Relaxed structures: K4MgCdSn2

Films of K4MgCdSn2 with (11-20) faces were cut to different thicknesses. Each has the bulk's composition, and bare surfaces. The in-plane lattice was held at the bulk's, and all atoms relaxed.

K4MgCdSn2 (P-6m2), relaxed in PBEsol:
{"group": "P-6m2", "cell": {"a": 5.194, "c": 12.111}, "sites": [["Cd", "1f", "2/3", "1/3", 0.5], ["K", "2g", 0, 0, 0.3398], ["K", "2h", "1/3", "2/3", 0.1636], ["Mg", "1e", "2/3", "1/3", 0], ["Sn", "1a", 0, 0, 0], ["Sn", "1d", "1/3", "2/3", 0.5]]}

The (11-20) surface of K4MgCdSn2 (P-6m2), 5.2 Å film, relaxed in r2SCAN:
16
Lattice="12.16 0 0 0 9.0801 0 0 0 15.5987" pbc="T T F"
K 2.321 1.142 5.978
K 9.839 1.142 5.978
K 3.773 4.969 6.122
K 8.387 4.969 6.122
Sn 6.08 1.83 6.492
Sn 0 4.164 6.549
Mg 0 6.864 7.041
Cd 6.08 8.214 7.086
Cd 6.08 3.674 8.512
Mg 0 2.324 8.557
Sn 0 8.704 9.05
Sn 6.08 6.37 9.106
K 3.773 0.429 9.477
K 8.387 0.429 9.477
K 2.321 5.682 9.621
K 9.839 5.682 9.621

The (11-20) surface of K4MgCdSn2 (P-6m2), 5.2 Å film, relaxed in PBEsol:
16
Lattice="12.1121 0 0 0 8.9956 0 0 0 15.5987" pbc="T T F"
K 2.285 1.133 6.028
K 9.827 1.133 6.028
K 3.781 4.927 6.141
K 8.332 4.927 6.141
Sn 6.056 1.808 6.51
Sn 0 4.115 6.55
Mg 0 6.824 6.991
Cd 6.056 8.117 7.062
Cd 6.056 3.619 8.536
Mg 0 2.326 8.608
Sn 0 8.612 9.049
Sn 6.056 6.306 9.088
K 3.781 0.429 9.458
K 8.332 0.429 9.458
K 2.285 5.631 9.57
K 9.827 5.631 9.57

The (11-20) surface of K4MgCdSn2 (P-6m2), 7.8 Å film, relaxed in r2SCAN:
24
Lattice="12.16 0 0 0 9.0801 0 0 0 18.1973" pbc="T T F"
K 3.894 4.971 5.749
K 8.266 4.971 5.749
K 2.142 1.346 5.932
K 10.018 1.346 5.932
Sn 6.08 2.03 6.37
Sn 0 4.179 6.413
Cd 6.08 8.367 7.019
Mg 0 6.775 7.382
K 3.641 0.302 9.099
K 8.519 0.302 9.099
Mg 0 2.892 9.099
Cd 6.08 3.105 9.099
K 2.725 4.98 9.099
K 9.435 4.98 9.099
Sn 6.08 6.324 9.099
Sn 0 9.021 9.099
Mg 0 6.775 10.815
Cd 6.08 8.367 11.179
Sn 6.08 2.03 11.828
Sn 0 4.179 11.785
K 2.142 1.346 12.265
K 10.018 1.346 12.265
K 3.894 4.971 12.449
K 8.266 4.971 12.449

The (11-20) surface of K4MgCdSn2 (P-6m2), 7.8 Å film, relaxed in PBEsol:
24
Lattice="12.1121 0 0 0 8.9956 0 0 0 18.1973" pbc="T T F"
K 3.959 4.956 5.791
K 8.153 4.956 5.791
K 2.158 1.349 5.98
K 9.954 1.349 5.98
Sn 6.056 1.97 6.418
Sn 0 4.149 6.441
Cd 6.056 8.202 6.954
Mg 0 6.746 7.387
K 3.694 0.269 9.099
K 8.419 0.269 9.099
Mg 0 2.847 9.099
Cd 6.056 3.132 9.099
K 2.689 4.957 9.099
K 9.423 4.957 9.099
Sn 6.056 6.199 9.099
Sn 0 8.97 9.099
Mg 0 6.746 10.811
Cd 6.056 8.202 11.244
Sn 6.056 1.97 11.78
Sn 0 4.149 11.756
K 2.158 1.349 12.217
K 9.954 1.349 12.217
K 3.959 4.956 12.406
K 8.153 4.956 12.406

The (11-20) surface of K4MgCdSn2 (P-6m2), 10.4 Å film, relaxed in r2SCAN:
32
Lattice="12.16 0 0 0 9.0801 0 0 0 20.796" pbc="T T F"
K 2.159 1.323 6.026
K 10.001 1.323 6.026
K 3.936 4.796 6.07
K 8.224 4.796 6.07
Sn 6.08 1.776 6.415
Sn 0 4.264 6.457
Mg 0 7.036 6.813
Cd 6.08 8.077 6.841
Cd 6.08 3.19 8.947
Mg 0 2.826 8.969
Sn 6.08 6.169 8.978
Sn 0 8.932 8.963
K 4.025 0.178 9.152
K 8.135 0.178 9.152
K 2.106 5.862 9.167
K 10.054 5.862 9.167
K 2.106 1.322 11.629
K 10.054 1.322 11.629
K 4.025 4.718 11.644
K 8.135 4.718 11.644
Sn 6.08 1.629 11.818
Sn 0 4.392 11.833
Mg 0 7.366 11.827
Cd 6.08 7.73 11.849
Mg 0 2.496 13.983
Cd 6.08 3.537 13.955
Sn 0 8.804 14.339
Sn 6.08 6.316 14.381
K 3.936 0.256 14.726
K 8.224 0.256 14.726
K 2.159 5.863 14.77
K 10.001 5.863 14.77

The (11-20) surface of K4MgCdSn2 (P-6m2), 10.4 Å film, relaxed in PBEsol:
32
Lattice="12.1121 0 0 0 8.9956 0 0 0 20.796" pbc="T T F"
K 2.144 1.305 6.082
K 9.968 1.305 6.082
K 3.941 4.758 6.126
K 8.172 4.758 6.126
Sn 6.056 1.766 6.481
Sn 0 4.21 6.476
Mg 0 6.991 6.788
Cd 6.056 7.988 6.86
Mg 0 2.81 9.003
Cd 6.056 3.147 9.011
Sn 6.056 6.11 9.002
Sn 0 8.846 8.974
K 4.012 0.172 9.162
K 8.1 0.172 9.162
K 2.065 5.815 9.157
K 10.047 5.815 9.157
K 2.065 1.317 11.639
K 10.047 1.317 11.639
K 4.012 4.67 11.634
K 8.1 4.67 11.634
Sn 6.056 1.612 11.794
Sn 0 4.348 11.822
Mg 0 7.307 11.793
Cd 6.056 7.645 11.785
Cd 6.056 3.49 13.936
Mg 0 2.493 14.008
Sn 6.056 6.264 14.315
Sn 0 8.708 14.32
K 3.941 0.26 14.67
K 8.172 0.26 14.67
K 2.144 5.802 14.714
K 9.968 5.802 14.714

The (11-20) surface of K4MgCdSn2 (P-6m2), 13.0 Å film, relaxed in r2SCAN:
40
Lattice="12.16 0 0 0 9.0801 0 0 0 23.3947" pbc="T T F"
K 2.154 1.338 5.972
K 10.006 1.338 5.972
K 3.935 4.792 6.028
K 8.225 4.792 6.028
Sn 6.08 1.765 6.319
Sn 0 4.287 6.352
Mg 0 7.005 6.925
Cd 6.08 8.111 6.904
Mg 0 2.958 8.934
Cd 6.08 3.063 8.92
Sn 6.08 6.135 9.014
Sn 0 8.988 9.013
K 3.93 0.199 9.143
K 8.23 0.199 9.143
K 2.207 5.837 9.183
K 9.953 5.837 9.183
K 1.906 1.494 11.697
K 10.254 1.494 11.697
Sn 6.08 1.604 11.697
Sn 0 4.414 11.697
K 4.238 4.531 11.697
K 7.922 4.531 11.697
Mg 0 7.373 11.697
Cd 6.08 7.744 11.697
K 2.207 5.837 14.212
K 9.953 5.837 14.212
K 3.93 0.199 14.252
K 8.23 0.199 14.252
Sn 6.08 6.135 14.381
Sn 0 8.988 14.381
Mg 0 2.958 14.461
Cd 6.08 3.063 14.475
Mg 0 7.005 16.469
Cd 6.08 8.111 16.49
Sn 0 4.287 17.043
Sn 6.08 1.765 17.076
K 2.154 1.338 17.423
K 10.006 1.338 17.423
K 3.935 4.792 17.366
K 8.225 4.792 17.366

The (11-20) surface of K4MgCdSn2 (P-6m2), 13.0 Å film, relaxed in PBEsol:
40
Lattice="12.1121 0 0 0 8.9956 0 0 0 23.3947" pbc="T T F"
K 2.147 1.323 6.031
K 9.965 1.323 6.031
K 3.94 4.765 6.068
K 8.172 4.765 6.068
Sn 6.056 1.756 6.386
Sn 0 4.236 6.373
Mg 0 6.964 6.905
Cd 6.056 8.011 6.905
Mg 0 2.925 8.957
Cd 6.056 3.03 8.975
Sn 6.056 6.071 9.037
Sn 0 8.904 9.031
K 3.937 0.184 9.164
K 8.175 0.184 9.164
K 2.162 5.787 9.183
K 9.95 5.787 9.183
K 1.887 1.484 11.697
K 10.225 1.484 11.697
Sn 6.056 1.59 11.697
Sn 0 4.373 11.697
K 4.217 4.493 11.697
K 7.895 4.493 11.697
Mg 0 7.316 11.697
Cd 6.056 7.652 11.697
K 3.937 0.184 14.231
K 8.175 0.184 14.231
K 2.162 5.787 14.212
K 9.95 5.787 14.212
Mg 0 2.925 14.438
Cd 6.056 3.03 14.42
Sn 6.056 6.071 14.358
Sn 0 8.904 14.363
Mg 0 6.964 16.489
Cd 6.056 8.011 16.49
Sn 6.056 1.756 17.008
Sn 0 4.236 17.022
K 3.94 4.765 17.327
K 8.172 4.765 17.327
K 2.147 1.323 17.364
K 9.965 1.323 17.364
